Relaxed structures: In2Si2O7

In In2Si2O7, one In atom in 8 was replaced by Re or Ir. All runs used one cell of 44 atoms, in which the atoms and the lattice relaxed.

Re substituting for In in In2Si2O7 (Fd-3m), 1 in 8, spin-polarized, relaxed in r2SCAN:
{"group": "P2/m", "cell": {"a": 6.688, "b": 6.613, "c": 9.408, "beta": 90.72}, "sites": [["In", "1d", 0.5, 0, 0], ["In", "1f", 0, 0.5, 0.5], ["In", "1h", 0.5, 0.5, 0.5], ["In", "4o", 0.2514, 0.2489, 0.7508], ["O", "2m", 0.2419, 0, 0.1712], ["O", "2m", 0.2503, 0, 0.8758], ["O", "2m", 0.2514, 0, 0.5718], ["O", "2n", 0.2436, 0.5, 0.3161], ["O", "2n", 0.2495, 0.5, 0.9303], ["O", "2n", 0.2527, 0.5, 0.6239], ["O", "4o", 0.0479, 0.2954, 0.1223], ["O", "4o", 0.0536, 0.1961, 0.3748], ["O", "4o", 0.4417, 0.1957, 0.3749], ["O", "4o", 0.4445, 0.3043, 0.1254], ["Re", "1a", 0, 0, 0], ["Si", "1b", 0, 0.5, 0], ["Si", "1c", 0, 0, 0.5], ["Si", "1e", 0.5, 0.5, 0], ["Si", "1g", 0.5, 0, 0.5], ["Si", "4o", 0.2477, 0.2494, 0.2485]]}

Re substituting for In in In2Si2O7 (Fd-3m), 1 in 8, spin-polarized, relaxed in PBEsol:
{"group": "P2/m", "cell": {"a": 6.709, "b": 6.613, "c": 9.427, "beta": 90.97}, "sites": [["In", "1d", 0.5, 0, 0], ["In", "1f", 0, 0.5, 0.5], ["In", "1h", 0.5, 0.5, 0.5], ["In", "4o", 0.2531, 0.2484, 0.7504], ["O", "2m", 0.2382, 0, 0.1692], ["O", "2m", 0.2454, 0, 0.8779], ["O", "2m", 0.2519, 0, 0.5726], ["O", "2n", 0.242, 0.5, 0.3145], ["O", "2n", 0.2493, 0.5, 0.9306], ["O", "2n", 0.2537, 0.5, 0.6232], ["O", "4o", 0.047, 0.2923, 0.1209], ["O", "4o", 0.0534, 0.1965, 0.3748], ["O", "4o", 0.4406, 0.1956, 0.3749], ["O", "4o", 0.4448, 0.3035, 0.1256], ["Re", "1a", 0, 0, 0], ["Si", "1b", 0, 0.5, 0], ["Si", "1c", 0, 0, 0.5], ["Si", "1e", 0.5, 0.5, 0], ["Si", "1g", 0.5, 0, 0.5], ["Si", "4o", 0.2467, 0.2493, 0.2483]]}

Re substituting for In in In2Si2O7 (Fd-3m), 1 in 8, spin-polarized, relaxed in r2SCAN+rVV10:
{"group": "P2/m", "cell": {"a": 6.673, "b": 6.601, "c": 9.389, "beta": 90.7}, "sites": [["In", "1d", 0.5, 0, 0], ["In", "1f", 0, 0.5, 0.5], ["In", "1h", 0.5, 0.5, 0.5], ["In", "4o", 0.2515, 0.2489, 0.7507], ["O", "2m", 0.242, 0, 0.171], ["O", "2m", 0.2503, 0, 0.8757], ["O", "2m", 0.2514, 0, 0.5718], ["O", "2n", 0.2435, 0.5, 0.3163], ["O", "2n", 0.2495, 0.5, 0.9303], ["O", "2n", 0.2527, 0.5, 0.6239], ["O", "4o", 0.0477, 0.2953, 0.1223], ["O", "4o", 0.0536, 0.1962, 0.3748], ["O", "4o", 0.442, 0.1957, 0.3748], ["O", "4o", 0.4445, 0.3042, 0.1254], ["Re", "1a", 0, 0, 0], ["Si", "1b", 0, 0.5, 0], ["Si", "1c", 0, 0, 0.5], ["Si", "1e", 0.5, 0.5, 0], ["Si", "1g", 0.5, 0, 0.5], ["Si", "4o", 0.2477, 0.2493, 0.2485]]}

Ir substituting for In in In2Si2O7 (Fd-3m), 1 in 8, relaxed in r2SCAN:
44
Lattice="0.0856 4.7569 -4.8113 0.0359 4.6411 4.6941 9.3655 0.1202 -0.0483" pbc="T T T"
O 1.904 4.722 -4.754
O 4.764 4.775 -4.727
Si 8.208 3.777 -3.723
Ir 5.942 5.995 -3.664
Si 1.259 5.935 -3.64
In 3.592 3.6 -3.532
O 9.345 4.95 -3.045
O 6.923 4.481 -2.569
O 4.41 6.935 -2.466
O 2.351 5.22 -2.383
O 4.545 4.546 -1.708
In 8.252 6.058 -1.351
Si 8.249 1.406 -1.347
Si 5.899 3.616 -1.258
Si 1.277 8.255 -1.293
In 5.96 8.315 -1.317
In 1.216 3.556 -1.234
Si 3.549 5.827 -1.169
O 7.253 2.687 -0.809
O 2.355 7.005 -0.584
O 9.342 7.79 -0.264
O 7.388 0.298 -0.05
O 0.082 1.893 -0.085
O 6.539 4.83 -0.115
O 9.387 4.873 -0.136
O 4.666 6.547 -0.006
O 4.875 2.751 0.053
O 2.844 4.661 0.058
O 7.049 7.222 0.343
O 2.453 2.283 0.529
In 8.206 3.632 1.016
In 1.234 5.877 1.113
Si 5.917 5.937 1.089
Si 3.59 3.455 1.207
O 4.785 4.652 1.835
O 8.99 7.213 2.12
O 7.034 2.458 2.211
O 7.168 5.327 2.184
O 0.528 2.391 2.286
O 2.447 7.001 2.314
O 5.295 7.044 2.293
O 2.492 4.083 2.441
O 0.114 4.749 2.81
In 3.582 5.816 3.529

Ir substituting for In in In2Si2O7 (Fd-3m), 1 in 8, relaxed in PBEsol:
44
Lattice="0.0843 4.7582 -4.8186 0.0419 4.6484 4.7072 9.3735 0.1249 -0.0411" pbc="T T T"
O 1.912 4.721 -4.758
O 4.778 4.792 -4.721
Si 8.209 3.788 -3.721
Ir 5.947 6.001 -3.663
Si 1.26 5.938 -3.643
In 3.598 3.607 -3.532
O 9.353 4.958 -3.039
O 6.919 4.503 -2.57
O 4.433 6.929 -2.473
O 2.353 5.223 -2.383
O 4.542 4.542 -1.698
Si 8.259 1.411 -1.345
Si 5.905 3.622 -1.254
In 8.263 6.073 -1.341
Si 1.281 8.263 -1.289
In 5.968 8.325 -1.31
In 1.218 3.559 -1.233
Si 3.551 5.832 -1.163
O 7.268 2.701 -0.81
O 2.351 7.006 -0.578
O 9.345 7.809 -0.257
O 0.083 1.896 -0.084
O 6.548 4.838 -0.108
O 9.397 4.882 -0.124
O 7.377 0.314 -0.035
O 4.67 6.565 0
O 4.891 2.74 0.062
O 2.846 4.667 0.067
O 7.058 7.231 0.357
O 2.456 2.286 0.531
In 8.212 3.637 1.024
In 1.239 5.884 1.12
Si 5.926 5.946 1.1
Si 3.601 3.456 1.213
O 4.793 4.661 1.842
O 9.006 7.225 2.132
O 7.031 2.452 2.213
O 7.181 5.327 2.199
O 0.524 2.398 2.291
O 2.455 7.01 2.323
O 5.303 7.054 2.307
O 2.506 4.083 2.456
O 0.127 4.761 2.818
In 3.588 5.819 3.54

Ir substituting for In in In2Si2O7 (Fd-3m), 1 in 8, relaxed in r2SCAN+rVV10:
44
Lattice="0.0822 4.7437 -4.7981 0.0351 4.6343 4.6872 9.3453 0.1161 -0.0457" pbc="T T T"
O 1.898 4.707 -4.74
O 4.751 4.762 -4.716
Si 8.187 3.762 -3.708
Ir 5.926 5.977 -3.651
Si 1.253 5.919 -3.628
In 3.579 3.591 -3.526
O 9.321 4.933 -3.03
O 6.904 4.465 -2.559
O 4.396 6.916 -2.457
O 2.342 5.208 -2.374
O 4.532 4.532 -1.703
Si 8.23 1.397 -1.339
Si 5.884 3.606 -1.252
In 8.227 6.037 -1.338
Si 1.271 8.236 -1.284
In 5.943 8.295 -1.307
In 1.212 3.547 -1.229
Si 3.539 5.814 -1.165
O 7.237 2.679 -0.801
O 2.346 6.989 -0.578
O 9.318 7.768 -0.255
O 0.082 1.887 -0.084
O 6.526 4.821 -0.114
O 9.366 4.857 -0.129
O 7.373 0.295 -0.047
O 4.655 6.536 -0.003
O 4.865 2.746 0.056
O 2.836 4.652 0.06
O 7.03 7.204 0.353
O 2.448 2.278 0.527
In 8.19 3.62 1.022
In 1.229 5.865 1.115
Si 5.902 5.923 1.092
Si 3.582 3.449 1.205
O 4.774 4.641 1.831
O 8.968 7.194 2.123
O 7.018 2.449 2.212
O 7.149 5.31 2.187
O 0.525 2.388 2.282
O 2.438 6.988 2.312
O 5.278 7.024 2.297
O 2.486 4.078 2.438
O 0.112 4.74 2.807
In 3.577 5.808 3.521

Ir substituting for In in In2Si2O7 (Fd-3m), 1 in 8, relaxed in HSE06:
44
Lattice="0.0845 4.7482 -4.8 0.0397 4.6302 4.6807 9.3434 0.1231 -0.0434" pbc="T T T"
O 1.899 4.709 -4.737
O 4.752 4.768 -4.711
Si 8.181 3.781 -3.714
Ir 5.928 5.985 -3.653
Si 1.256 5.924 -3.631
In 3.587 3.594 -3.516
O 9.315 4.952 -3.035
O 6.898 4.479 -2.566
O 4.408 6.912 -2.459
O 2.341 5.205 -2.373
O 4.531 4.533 -1.702
Si 8.233 1.41 -1.344
Si 5.886 3.611 -1.253
In 8.238 6.055 -1.348
Si 1.276 8.239 -1.291
In 5.948 8.3 -1.312
In 1.214 3.55 -1.231
Si 3.538 5.812 -1.162
O 7.241 2.689 -0.804
O 2.343 6.984 -0.579
O 9.314 7.783 -0.268
O 0.087 1.894 -0.09
O 6.525 4.827 -0.117
O 9.365 4.869 -0.135
O 7.363 0.31 -0.046
O 4.65 6.534 0.001
O 4.873 2.744 0.061
O 2.837 4.646 0.064
O 7.03 7.214 0.337
O 2.456 2.27 0.529
In 8.184 3.629 1.01
In 1.234 5.865 1.109
Si 5.906 5.926 1.088
Si 3.591 3.441 1.208
O 4.781 4.638 1.838
O 8.974 7.206 2.111
O 7.019 2.454 2.206
O 7.161 5.319 2.174
O 0.529 2.391 2.275
O 2.446 6.984 2.31
O 5.286 7.026 2.292
O 2.497 4.069 2.443
O 0.125 4.745 2.798
In 3.573 5.797 3.523
